Crystal record: ZnSiPAs (Cc)

The starting structure is that of ZnGeAs2 (I-42d), with Ge replaced by Si and half of the As replaced by P in one ordered arrangement.

Method
The geometry is from r2SCAN (VASP, 450 eV cutoff) under symmetry constraints. Single-point runs followed with the hybrid HSE06@PBE (GPAW). Values from PBEsol (Quantum ESPRESSO) follow a separate relaxation.

Computing times, on virtual CPUs of a shared Intel Xeon server
Method | k-points | One run
r2SCAN (VASP) | 5×5×5 | not given
r2SCAN (GPAW) | 5×5×5 | 90 s on 8 CPUs
PBEsol (Quantum ESPRESSO) | 5×5×5 | not given
GLLB-SC (GPAW) | 5×5×5 | 2.3 min on 2 CPUs
HSE06@PBE (GPAW) | 3×3×3 | 89 s on 2 CPUs
One run is the wall time to compute the 8-atom cell from scratch, at fixed geometry with those k-points, plus any analysis of its bands, orbitals and charges, which differs between methods.

The formation energy's elemental references include orthorhombic P.

Structure
The crystal is monoclinic (Cc). Its primitive cell in POSCAR format:
ZnSiPAs
1.0
3.8811 -3.8813 0.0164
3.8811 3.8813 0.0164
-3.8582 0 5.3221
Si P Zn As
2 2 2 2
Direct
0.751 0.5121 0.0001
0.5121 0.751 0.5001
0.6275 0.8588 0.2503
0.8588 0.6275 0.7503
0.2513 0.9835 0.9998
0.9835 0.2513 0.4998
0.3885 0.1273 0.7498
0.1273 0.3885 0.2498

Properties
Property | Method and value
Band gap (eV) | r2SCAN gives 1.43, HSE06@PBE gives 1.83, PBEsol gives 1.02
Formation energy (eV/atom) | r2SCAN gives −0.338, PBEsol gives −0.238
Volume per atom (Å³) | r2SCAN gives 20.10, PBEsol gives 19.93
Harmonic-mean electron mass (m_e) | r2SCAN gives 0.348, PBEsol gives 0.342
Harmonic-mean hole mass (m_e) | r2SCAN gives 0.24, PBEsol gives 0.21

In r2SCAN the gap is direct; the valence edge is mainly As p and P p.

Stability
At 0 K, the machine-learned potential PET-OMat-S finds no imaginary vibration in a supercell of 64 atoms.